Crystal record: La2YLuO6 (Pm)

This crystal was modelled from La2YScO6 (Pm; itself made from La2O3 by substitution) by replacing Sc by Lu.

Method
The geometry is from PBE (our DFT code, 420 eV cutoff) under symmetry constraints. Single-point runs followed with the hybrid B3LYP (VASP) and r2SCAN (VASP). Values from the machine-learned potential SevenNet-l3i5 follow a separate relaxation.

Computing times, on virtual CPUs of a shared Intel Xeon (Granite Rapids) server
Method | k-points | One run
PBE (our DFT code) | 4×7×5 | 2.6 min on 1 CPU
r2SCAN (VASP) | 4×7×5 | not given
B3LYP (VASP) | 2×4×3 | not given
SevenNet-l3i5 | n/a | 1.1 s on 1 CPU
One run is the wall time to compute the 10-atom cell from scratch, at fixed geometry with those k-points, plus any analysis of its bands, orbitals and charges, which differs between methods.

An atom moved by 0.8 Å as the cell relaxed, so its bonds may not be those that it was built with. The cell's proportions changed by 41% as it relaxed.

Structure
The crystal is monoclinic (Pm). Its primitive cell in POSCAR format:
La2YLuO6
1.0
5.9595 0 0.0417
0 3.7836 0
0.0389 0 6.6518
O Lu Y La
6 1 1 2
Direct
0.6401 0.5 0.8165
0.3654 0 0.6808
0.9788 0 0.9642
0.6644 0 0.3498
0.3406 0.5 0.1546
0.0222 0.5 0.5312
0.7438 0 0.6754
0.2481 0.5 0.8254
0.2427 0 0.353
0.7538 0.5 0.1492

La has 7 O at 2.31 to 3.04 Å; Y has 7 O at 2.23 to 2.64 Å; Lu has 7 O at 2.20 to 2.69 Å.

Properties
Property | Method and value
Band gap (eV) | PBE gives 3.98, B3LYP gives 5.89, r2SCAN gives 4.43
Formation energy (eV/atom) | PBE gives −3.415, SevenNet-l3i5 gives −3.471
Volume per atom (Å³) | PBE gives 15.00, SevenNet-l3i5 gives 14.94
Highest TO phonon at Γ (cm⁻¹) | PBE gives 532, SevenNet-l3i5 gives 539

In PBE the gap is indirect; the valence edge is mainly O p. r2SCAN in our DFT code has no result, as its relaxation didn't settle in 14 steps.

Stability
At 0 K, PBE finds it unstable against strain.